PbGe14Si (P3m1)

This crystal was derived from SnGe14Si (P3m1; itself made from Ge by substitution) by replacing Sn by Pb.

Method
r2SCAN: meta-GGA DFT (VASP), gave the structure
PET-OMat-S: machine-learned potential, relaxed for itself
LDA: plane-wave DFT (VASP), relaxed for itself

Computing times, on virtual CPUs of a shared Intel Xeon server
Method | k-points | One run
r2SCAN (VASP) | 10×10×1 | not given
r2SCAN (GPAW) | 10×10×1 | 3.4 min on 8 CPUs
LDA (VASP) | 10×10×1 | not given
SCAN (VASP) | 10×10×1 | not given
TASK (VASP) | 10×10×1 | not given
HSE06 (VASP) | 10×10×1 | not given
PET-OMat-S | n/a | under 1 s on 1 CPU
One run is the wall time to compute the 16-atom cell from scratch, at fixed geometry with those k-points, plus any analysis of its bands, orbitals and charges, which differs between methods. HSE06 (VASP) takes its exact exchange from every second k-point along each axis.

The density of states is a broadened average over interpolated bands, and can be 20% or more from the value at the Fermi level itself.

Structure
The crystal is trigonal (P3m1). Its primitive cell in POSCAR format:
PbGe14Si
1.0
4.0426 0 0
-2.0213 3.501 0
0 0 26.7579
Si Ge Pb
1 14 1
Direct
0 0 0.9203
0.3333 0.6667 0.1944
0.3333 0.6667 0.2853
0.3333 0.6667 0.4622
0.3333 0.6667 0.0407
0.6667 0.3333 0.1639
0 0 0.4321
0.6667 0.3333 0.071
0.3333 0.6667 0.7073
0.3333 0.6667 0.799
0.3333 0.6667 0.9488
0.3333 0.6667 0.5541
0.6667 0.3333 0.6771
0 0 0.8296
0.6667 0.3333 0.5843
0 0 0.33

Properties
Property | r2SCAN | PET-OMat-S | LDA
Formation energy (eV/atom) | 0.071 | 0.065 | 0.073
Volume per atom (Å³) | 23.67 | 24.77 | 23.37
Bulk modulus (GPa) | n/a | 53 | n/a
Density of states within 0.4 eV of E_F (states/eV per atom) | 0.09 | n/a | 0.13

It has no band gap in r2SCAN, and the states at the Fermi level are mainly Ge p and Ge s. It has none in HSE06 either.

Stability
At 0 K, PET-OMat-S finds no imaginary vibration in a supercell of 64 atoms. In r2SCAN it is unstable against its elements.